Relaxed structures: Rb2Sb2STe2Se

In Rb2Sb2STe2Se, every Rb atom was replaced by Na, K or Cs. Each began in the structure of Rb2Sb2STe2Se, and the atoms and the lattice relaxed within its symmetry.

Rb2Sb2STe2Se (P1), relaxed in r2SCAN+SOC (our DFT code):
8
Lattice="6.7617 -0.2454 0.3105 -0.9239 6.9457 0.0889 -1.9806 -2.5519 6.6506" pbc="T T T"
Rb -0.012 0.072 0.078
S 3.392 0.388 0.525
Te 3.916 3.222 3.14
Sb 3.705 0.431 3.441
Te 0.983 -0.168 3.639
Rb 0.472 3.274 4.299
Se 3.978 0.674 6.228
Sb 1.487 0.206 6.791

Rb2Sb2STe2Se (P1), relaxed in MS-B86bl (VASP):
8
Lattice="7.2868 -0.2385 0.3108 -0.9658 7.4072 -0.0436 -2.1463 -2.8578 6.6077" pbc="T T T"
Sb 3.746 2.797 0.17
Rb 7.226 -0.179 0.365
S 3.694 0.406 0.422
Te 4.309 3.153 3.198
Sb 3.906 0.401 3.491
Te 1.151 0.004 3.643
Rb 0.654 3.712 3.76
Se 4.095 0.516 6.256

Rb2Sb2STe2Se (P1), relaxed in HSE06 (our DFT code):
8
Lattice="6.9586 -0.1748 0.2825 -0.8671 7.129 -0.0207 -2.0964 -2.7548 6.5714" pbc="T T T"
Rb 6.937 -0.148 0.327
S 3.51 0.415 0.42
Te 4.113 3.152 3.137
Sb 3.771 0.408 3.451
Te 1.034 -0.026 3.584
Rb 0.613 3.54 3.871
Se 3.955 0.554 6.186
Sb 1.468 0.026 6.707

Rb2Sb2STe2Se (P1), relaxed in AM05 (SIESTA):
8
Lattice="6.7427 -0.2323 0.3235 -0.9045 6.9726 0.0411 -1.9708 -2.612 6.6808" pbc="T T T"
Rb -0.026 0.093 0.106
S 3.352 0.341 0.533
Te 4.002 3.177 3.141
Sb 3.681 0.38 3.434
Te 0.909 -0.143 3.707
Rb 0.584 3.349 4.197
Se 3.975 0.644 6.238
Sb 1.458 0.147 6.827

Na2Sb2STe2Se (P1), relaxed in PBEsol (our DFT code):
8
Lattice="6.0066 0.1679 -0.1137 -0.4137 6.1538 -0.2159 -2.337 -2.7464 6.3807" pbc="T T T"
S 3.134 0.306 0.108
Te 3.365 3.175 2.78
Sb 3.221 0.359 3.043
Te 0.365 -0.234 3.107
Na 0.361 2.909 3.528
Se 3.382 0.421 5.787
Sb 0.777 -0.037 6.125
Na -2.612 3.363 6.118

Na2Sb2STe2Se (P1), relaxed in r2SCAN+SOC (our DFT code):
8
Lattice="6.2528 0.1482 -0.0504 -0.4578 6.2624 -0.269 -2.3565 -2.831 6.4458" pbc="T T T"
S 3.261 0.311 0.064
Te 3.552 3.067 2.874
Te 0.558 -0.123 3.119
Sb 3.332 0.266 3.131
Na 0.404 3.055 3.472
Se 3.469 0.34 5.879
Na -2.723 3.373 6.156
Sb 0.909 -0.122 6.291

Na2Sb2STe2Se (P1), relaxed in HSE06 (our DFT code):
8
Lattice="6.2095 0.1488 -0.0333 -0.4547 6.2456 -0.2475 -2.3243 -2.8009 6.444" pbc="T T T"
S 3.235 0.324 0.088
Te 3.534 3.058 2.866
Te 0.566 -0.11 3.138
Sb 3.334 0.267 3.151
Na 0.41 3.06 3.524
Se 3.451 0.363 5.874
Na -2.683 3.388 6.183
Sb 0.907 -0.092 6.305

Na2Sb2STe2Se (P1), relaxed in AM05 (SIESTA):
8
Lattice="6.1445 0.1145 -0.0594 -0.4823 6.216 -0.2596 -2.3108 -2.7869 6.4601" pbc="T T T"
S 3.165 0.275 0.127
Te 3.497 3.122 2.848
Sb 3.278 0.276 3.062
Te 0.451 -0.256 3.173
Na 0.411 2.922 3.531
Se 3.466 0.383 5.859
Na -2.687 3.415 6.187
Sb 0.862 -0.066 6.27

K2Sb2STe2Se (P1), relaxed in PBEsol (our DFT code):
8
Lattice="6.3403 -0.0463 0.1826 -0.6738 6.5312 0.0099 -2.0527 -2.5519 6.5656" pbc="T T T"
K 0.031 0.017 0.056
S 3.201 0.353 0.427
Te 3.724 3.205 3.004
Sb 3.467 0.405 3.291
Te 0.699 -0.152 3.502
K 0.521 3.127 4.107
Se 3.714 0.64 6.064
Sb 1.202 0.187 6.593

K2Sb2STe2Se (P1), relaxed in r2SCAN+SOC (our DFT code):
8
Lattice="6.6244 -0.0369 0.1673 -0.6911 6.7308 -0.0736 -2.1664 -2.7204 6.5711" pbc="T T T"
K 0.022 0.002 0.02
S 3.361 0.397 0.342
Te 3.865 3.18 3.052
Sb 3.598 0.389 3.33
Te 0.843 -0.115 3.447
K 0.533 3.258 3.877
Se 3.774 0.536 6.106
Sb 1.254 0.058 6.595

K2Sb2STe2Se (P1), relaxed in MS-B86bl (VASP):
8
Lattice="6.9452 -0.1058 0.2127 -0.7932 7.0763 -0.0743 -2.2016 -2.8366 6.5889" pbc="T T T"
K -0.014 0.015 0.035
S 3.539 0.402 0.345
Te 4.065 3.159 3.119
Sb 3.739 0.391 3.404
Te 0.977 -0.028 3.53
K 0.577 3.518 3.757
Se 3.901 0.496 6.173
Sb 1.388 -0.041 6.665

K2Sb2STe2Se (P1), relaxed in AM05 (SIESTA):
8
Lattice="6.5163 -0.0878 0.2219 -0.7337 6.6828 -0.0618 -2.0567 -2.6635 6.636" pbc="T T T"
K 0.011 0.043 0.07
S 3.269 0.333 0.42
Te 3.854 3.164 3.062
Sb 3.558 0.35 3.33
Te 0.769 -0.167 3.571
K 0.565 3.199 4.013
Se 3.815 0.566 6.136
Sb 1.274 0.096 6.688

Cs2Sb2STe2Se (P1), relaxed in PBEsol (our DFT code):
8
Lattice="6.6839 -0.4707 0.4695 -1.1412 7.0881 0.2824 -1.7161 -2.3234 6.6904" pbc="T T T"
Cs 6.572 -0.473 0.676
S 3.241 0.339 0.731
Te 3.961 3.235 3.21
Sb 3.694 0.467 3.542
Te 0.98 -0.097 3.889
Cs 0.487 3.413 4.676
Se 4.135 0.741 6.3
Sb 1.662 0.368 6.952

Cs2Sb2STe2Se (P1), relaxed in r2SCAN+SOC (our DFT code):
8
Lattice="7.0201 -0.5553 0.4587 -1.2708 7.2461 0.1946 -1.7934 -2.4386 6.706" pbc="T T T"
Cs 6.951 -0.446 0.578
S 3.469 0.341 0.694
Te 3.974 3.238 3.236
Sb 3.865 0.442 3.527
Te 1.197 -0.268 3.82
Cs 0.325 3.281 4.587
Se 4.25 0.685 6.343
Sb 1.779 0.258 6.951

Cs2Sb2STe2Se (P1), relaxed in AM05 (SIESTA):
8
Lattice="7.0201 -0.4199 0.4102 -1.1257 7.2807 0.1577 -1.8968 -2.538 6.7169" pbc="T T T"
Cs -0.057 0.177 0.126
S 3.466 0.336 0.647
Te 4.128 3.2 3.208
Sb 3.813 0.412 3.521
Te 1.072 -0.166 3.823
Cs 0.551 3.45 4.417
Se 4.149 0.739 6.326
Sb 1.658 0.207 6.947

Cs2Sb2STe2Se (P1), held on the lattice of Rb2Sb2STe2Se, relaxed in r2SCAN (our DFT code):
8
Lattice="6.7694 -0.243 0.3052 -0.9223 6.9511 0.0855 -1.9888 -2.5586 6.6412" pbc="T T T"
Cs 6.68 -0.262 0.408
S 3.34 0.518 0.585
Te 3.728 3.376 3.084
Sb 3.811 0.566 3.35
Te 1.211 -0.33 3.634
Cs 0.235 3.063 4.416
Se 4.105 0.635 6.198
Sb 1.585 0.289 6.702

Cs2Sb2STe2Se (P1), held on the lattice of Rb2Sb2STe2Se, relaxed in PBEsol (our DFT code):
8
Lattice="6.4736 -0.2168 0.3309 -0.8647 6.7711 0.1654 -1.8816 -2.4183 6.6417" pbc="T T T"
S 3.088 0.495 0.643
Cs 5.452 6.369 0.662
Te 3.753 3.372 3.084
Sb 3.658 0.56 3.385
Te 0.975 -0.146 3.696
Cs 0.399 3.195 4.552
Se 4.045 0.597 6.152
Sb 1.509 0.38 6.726

Cs2Sb2STe2Se (P1), held on the lattice of Rb2Sb2STe2Se, relaxed in r2SCAN+SOC (our DFT code):
8
Lattice="6.7636 -0.2454 0.3083 -0.9241 6.9465 0.0888 -1.9833 -2.5526 6.6499" pbc="T T T"
Cs 6.673 -0.27 0.414
S 3.335 0.516 0.589
Te 3.728 3.381 3.087
Sb 3.809 0.566 3.358
Te 1.204 -0.327 3.64
Cs 0.236 3.064 4.429
Se 4.109 0.633 6.204
Sb 1.588 0.291 6.715

Cs2Sb2STe2Se (P1), held on the lattice of Rb2Sb2STe2Se, relaxed in MS-B86bl (VASP):
8
Lattice="7.2847 -0.2382 0.3091 -0.9652 7.4062 -0.0436 -2.1474 -2.8579 6.6087" pbc="T T T"
Cs 7.211 -0.093 0.356
S 3.647 0.53 0.505
Te 4.205 3.245 3.121
Sb 3.979 0.465 3.4
Te 1.301 -0.263 3.608
Cs 0.534 3.387 3.987
Se 4.117 0.624 6.217
Sb 1.627 0.054 6.712

Cs2Sb2STe2Se (P1), held on the lattice of Rb2Sb2STe2Se, relaxed in HSE06 (our DFT code):
8
Lattice="6.9633 -0.1751 0.2806 -0.8679 7.1287 -0.0232 -2.0995 -2.7572 6.5703" pbc="T T T"
Cs -0.029 0.146 0.033
S 3.505 0.556 0.51
Te 3.925 3.281 3.046
Sb 3.865 0.497 3.333
Te 1.251 -0.359 3.533
Cs 0.396 3.131 4.159
Se 4.007 0.684 6.141
Sb 1.529 0.148 6.628

Cs2Sb2STe2Se (P1), held on the lattice of Rb2Sb2STe2Se, relaxed in AM05 (SIESTA):
8
Lattice="6.7438 -0.2346 0.3251 -0.907 6.9729 0.0402 -1.9687 -2.6121 6.6819" pbc="T T T"
Cs 6.678 -0.106 0.409
S 3.31 0.428 0.586
Te 3.962 3.238 3.084
Sb 3.729 0.418 3.399
Te 1.014 -0.302 3.678
Cs 0.523 3.157 4.363
Se 3.993 0.704 6.207
Sb 1.476 0.208 6.792
